Relaxed structures: Mg3Cd2Zn3O8

Hydrostatic pressure was applied to Mg3Cd2Zn3O8. The atoms and the lattice relaxed at each pressure.

Mg3Cd2Zn3O8 (Cm), relaxed in r2SCAN (VASP):
{"group": "Cm", "cell": {"a": 22.388, "b": 3.323, "c": 5.744, "beta": 104.85}, "sites": [["Cd", "2a", 0.3775, 0.5, 0.8758], ["Cd", "2a", 0.3782, 0, 0.3777], ["Mg", "2a", 0.1242, 0.5, 0.6236], ["Mg", "2a", 0.1243, 0, 0.1253], ["Mg", "2a", 0.2434, 0.5, 0.079], ["O", "2a", 0.0986, 0, 0.4323], ["O", "2a", 0.0991, 0.5, 0.9331], ["O", "2a", 0.2148, 0.5, 0.7179], ["O", "2a", 0.215, 0, 0.2123], ["O", "2a", 0.3324, 0, 0.6647], ["O", "2a", "1/3", 0.5, 0.1665], ["O", "2a", 0.4806, 0.5, 0.9803], ["O", "2a", 0.481, 0, 0.4811], ["Zn", "2a", 0.0078, 0, 0.3411], ["Zn", "2a", 0.0081, 0.5, 0.8419], ["Zn", "2a", 0.2417, 0, 0.5739]]}

Mg3Cd2Zn3O8 (Cm), relaxed in PBEsol (VASP):
{"group": "Cm", "cell": {"a": 22.355, "b": 3.324, "c": 5.744, "beta": 104.87}, "sites": [["Cd", "2a", 0.3776, 0.5, 0.8784], ["Cd", "2a", 0.3784, 0, 0.3772], ["Mg", "2a", 0.1239, 0.5, 0.6253], ["Mg", "2a", 0.124, 0, 0.123], ["Mg", "2a", 0.2437, 0.5, 0.408], ["O", "2a", 0.0982, 0, 0.7648], ["O", "2a", 0.099, 0.5, 0.2655], ["O", "2a", 0.2151, 0, 0.2173], ["O", "2a", 0.2151, 0.5, 0.7134], ["O", "2a", 0.3327, 0, 0.9992], ["O", "2a", 0.3341, 0.5, 0.4998], ["O", "2a", 0.4804, 0.5, 0.9814], ["O", "2a", 0.4808, 0, 0.481], ["Zn", "2a", 0.0073, 0, 0.6745], ["Zn", "2a", 0.0078, 0.5, 0.1744], ["Zn", "2a", 0.2419, 0, 0.9104]]}

Mg3Cd2Zn3O8 (Cm), relaxed in WC (SIESTA):
{"group": "Cm", "cell": {"a": 22.271, "b": 3.35, "c": 5.785, "beta": 105.03}, "sites": [["Cd", "2a", 0.377, 0.5, 0.8788], ["Cd", "2a", 0.3781, 0, 0.3767], ["Mg", "2a", 0.1233, 0.5, 0.6247], ["Mg", "2a", 0.1234, 0, 0.1221], ["Mg", "2a", 0.2438, 0.5, 0.4079], ["O", "2a", 0.0981, 0, 0.7645], ["O", "2a", 0.099, 0.5, 0.2653], ["O", "2a", 0.2155, 0, 0.2168], ["O", "2a", 0.2156, 0.5, 0.7147], ["O", "2a", 0.3335, 0, 0.0003], ["O", "2a", 0.3355, 0.5, 0.5014], ["O", "2a", 0.4805, 0.5, 0.9816], ["O", "2a", 0.4811, 0, 0.481], ["Zn", "2a", 0.0065, 0, 0.6739], ["Zn", "2a", 0.0072, 0.5, 0.1733], ["Zn", "2a", 0.2417, 0, 0.9103]]}

Mg3Cd2Zn3O8 (Cm), at 3 GPa, relaxed in r2SCAN (VASP):
{"group": "Cm", "cell": {"a": 22.249, "b": 3.296, "c": 5.696, "beta": 104.82}, "sites": [["Cd", "2a", 0.3778, 0.5, 0.876], ["Cd", "2a", 0.3786, 0, 0.378], ["Mg", "2a", 0.1242, 0.5, 0.6235], ["Mg", "2a", 0.1243, 0, 0.1252], ["Mg", "2a", 0.2432, 0.5, 0.0785], ["O", "2a", 0.0987, 0, 0.4323], ["O", "2a", 0.0992, 0.5, 0.9331], ["O", "2a", 0.2147, 0.5, 0.7178], ["O", "2a", 0.2149, 0, 0.2116], ["O", "2a", 0.3321, 0, 0.6643], ["O", "2a", 0.3331, 0.5, 0.1662], ["O", "2a", 0.4806, 0.5, 0.9807], ["O", "2a", 0.4811, 0, 0.4817], ["Zn", "2a", 0.0078, 0, 0.3416], ["Zn", "2a", 0.0081, 0.5, 0.8427], ["Zn", "2a", 0.2415, 0, 0.5734]]}

Mg3Cd2Zn3O8 (Cm), at 3 GPa, relaxed in PBEsol (VASP):
{"group": "Cm", "cell": {"a": 22.208, "b": 3.297, "c": 5.693, "beta": 104.83}, "sites": [["Cd", "2a", 0.378, 0.5, 0.8791], ["Cd", "2a", 0.3788, 0, 0.3774], ["Mg", "2a", 0.1239, 0.5, 0.6252], ["Mg", "2a", 0.124, 0, 0.123], ["Mg", "2a", 0.2435, 0.5, 0.4079], ["O", "2a", 0.0983, 0, 0.7647], ["O", "2a", 0.0991, 0.5, 0.2655], ["O", "2a", 0.215, 0.5, 0.7129], ["O", "2a", 0.215, 0, 0.2176], ["O", "2a", 0.3323, 0, 0.9987], ["O", "2a", 0.3338, 0.5, 0.4996], ["O", "2a", 0.4805, 0.5, 0.9817], ["O", "2a", 0.4809, 0, 0.4812], ["Zn", "2a", 0.0073, 0, 0.6746], ["Zn", "2a", 0.0079, 0.5, 0.1744], ["Zn", "2a", 0.2416, 0, 0.9099]]}

Mg3Cd2Zn3O8 (Cm), at 3 GPa, relaxed in WC (SIESTA):
{"group": "Cm", "cell": {"a": 22.124, "b": 3.318, "c": 5.736, "beta": 105.0}, "sites": [["Cd", "2a", 0.3773, 0.5, 0.8753], ["Cd", "2a", 0.3784, 0, 0.3794], ["Mg", "2a", 0.1233, 0.5, 0.6221], ["Mg", "2a", 0.1233, 0, 0.1245], ["Mg", "2a", 0.2436, 0.5, 0.0791], ["O", "2a", 0.0983, 0, 0.4321], ["O", "2a", 0.0991, 0.5, 0.9328], ["O", "2a", 0.2154, 0, 0.2137], ["O", "2a", 0.2155, 0.5, 0.7167], ["O", "2a", 0.3332, 0, 0.666], ["O", "2a", 0.3351, 0.5, 0.1688], ["O", "2a", 0.4807, 0.5, 0.9802], ["O", "2a", 0.4812, 0, 0.4818], ["Zn", "2a", 0.0067, 0, 0.34], ["Zn", "2a", 0.0073, 0.5, 0.8413], ["Zn", "2a", 0.2414, 0, 0.5729]]}

Mg3Cd2Zn3O8 (Cm), at 6 GPa, relaxed in r2SCAN (VASP):
{"group": "Cm", "cell": {"a": 22.124, "b": 3.271, "c": 5.653, "beta": 104.79}, "sites": [["Cd", "2a", 0.3781, 0.5, 0.8793], ["Cd", "2a", 0.3789, 0, 0.3785], ["Mg", "2a", 0.1242, 0.5, 0.6249], ["Mg", "2a", 0.1244, 0, 0.1237], ["Mg", "2a", 0.2432, 0.5, 0.4078], ["O", "2a", 0.0988, 0, 0.7654], ["O", "2a", 0.0993, 0.5, 0.2655], ["O", "2a", 0.2146, 0.5, 0.7112], ["O", "2a", 0.2148, 0, 0.2184], ["O", "2a", 0.3318, 0, 0.999], ["O", "2a", 0.3329, 0.5, 0.499], ["O", "2a", 0.4807, 0.5, 0.9812], ["O", "2a", 0.4812, 0, 0.481], ["Zn", "2a", 0.0079, 0, 0.6748], ["Zn", "2a", 0.0082, 0.5, 0.1742], ["Zn", "2a", 0.2412, 0, 0.9094]]}

Mg3Cd2Zn3O8 (Cm), at 6 GPa, relaxed in PBEsol (VASP):
{"group": "Cm", "cell": {"a": 22.081, "b": 3.271, "c": 5.647, "beta": 104.8}, "sites": [["Cd", "2a", 0.3783, 0.5, 0.8798], ["Cd", "2a", 0.3791, 0, 0.3778], ["Mg", "2a", 0.1239, 0.5, 0.6251], ["Mg", "2a", 0.124, 0, 0.1232], ["Mg", "2a", 0.2434, 0.5, 0.4078], ["O", "2a", 0.0984, 0, 0.7648], ["O", "2a", 0.0992, 0.5, 0.2655], ["O", "2a", 0.2149, 0.5, 0.7124], ["O", "2a", 0.2149, 0, 0.2178], ["O", "2a", 0.332, 0, 0.9984], ["O", "2a", 0.3336, 0.5, 0.4995], ["O", "2a", 0.4806, 0.5, 0.9817], ["O", "2a", 0.481, 0, 0.4812], ["Zn", "2a", 0.0074, 0, 0.6745], ["Zn", "2a", 0.0081, 0.5, 0.1743], ["Zn", "2a", 0.2413, 0, 0.9095]]}

Mg3Cd2Zn3O8 (Cm), at 6 GPa, relaxed in WC (SIESTA):
{"group": "Cm", "cell": {"a": 21.944, "b": 3.3, "c": 5.697, "beta": 104.99}, "sites": [["Cd", "2a", 0.3773, 0.5, 0.8795], ["Cd", "2a", 0.3787, 0, 0.3774], ["Mg", "2a", 0.1232, 0.5, 0.6242], ["Mg", "2a", 0.1233, 0, 0.1221], ["Mg", "2a", 0.2433, 0.5, 0.4073], ["O", "2a", 0.0985, 0, 0.7648], ["O", "2a", 0.0994, 0.5, 0.2655], ["O", "2a", 0.2154, 0, 0.2174], ["O", "2a", 0.2155, 0.5, 0.7138], ["O", "2a", 0.3329, 0, 0.0003], ["O", "2a", 0.3349, 0.5, 0.5009], ["O", "2a", 0.4808, 0.5, 0.982], ["O", "2a", 0.4817, 0, 0.4817], ["Zn", "2a", 0.0067, 0, 0.674], ["Zn", "2a", 0.0073, 0.5, 0.1733], ["Zn", "2a", 0.241, 0, 0.9091]]}

Mg3Cd2Zn3O8 (Cm), at 12 GPa, relaxed in r2SCAN (VASP):
{"group": "Cm", "cell": {"a": 21.917, "b": 3.226, "c": 5.572, "beta": 104.66}, "sites": [["Cd", "2a", 0.3787, 0.5, 0.8771], ["Cd", "2a", 0.3794, 0, 0.3797], ["Mg", "2a", 0.1242, 0.5, 0.6234], ["Mg", "2a", 0.1245, 0, 0.1249], ["Mg", "2a", 0.243, 0.5, 0.0769], ["O", "2a", 0.0988, 0, 0.4324], ["O", "2a", 0.0994, 0.5, 0.9334], ["O", "2a", 0.2144, 0.5, 0.7169], ["O", "2a", 0.2146, 0, 0.2091], ["O", "2a", 0.3312, 0, 0.6644], ["O", "2a", 0.3323, 0.5, 0.1664], ["O", "2a", 0.4807, 0.5, 0.9815], ["O", "2a", 0.4812, 0, 0.4829], ["Zn", "2a", 0.008, 0, 0.3424], ["Zn", "2a", 0.0086, 0.5, 0.8442], ["Zn", "2a", 0.241, 0, 0.5711]]}

Mg3Cd2Zn3O8 (Cm), at 12 GPa, relaxed in WC (SIESTA):
{"group": "Cm", "cell": {"a": 21.724, "b": 3.253, "c": 5.618, "beta": 104.92}, "sites": [["Cd", "2a", 0.378, 0.5, 0.8749], ["Cd", "2a", 0.379, 0, 0.3795], ["Mg", "2a", 0.1232, 0.5, 0.6223], ["Mg", "2a", 0.1234, 0, 0.1245], ["Mg", "2a", 0.2431, 0.5, 0.0781], ["O", "2a", 0.0987, 0, 0.4327], ["O", "2a", 0.0996, 0.5, 0.9337], ["O", "2a", 0.2152, 0, 0.212], ["O", "2a", 0.2152, 0.5, 0.7171], ["O", "2a", 0.3323, 0, 0.6649], ["O", "2a", 0.3343, 0.5, 0.1676], ["O", "2a", 0.481, 0.5, 0.9811], ["O", "2a", 0.4817, 0, 0.483], ["Zn", "2a", 0.0069, 0, 0.3408], ["Zn", "2a", 0.0077, 0.5, 0.8426], ["Zn", "2a", 0.2407, 0, 0.5719]]}
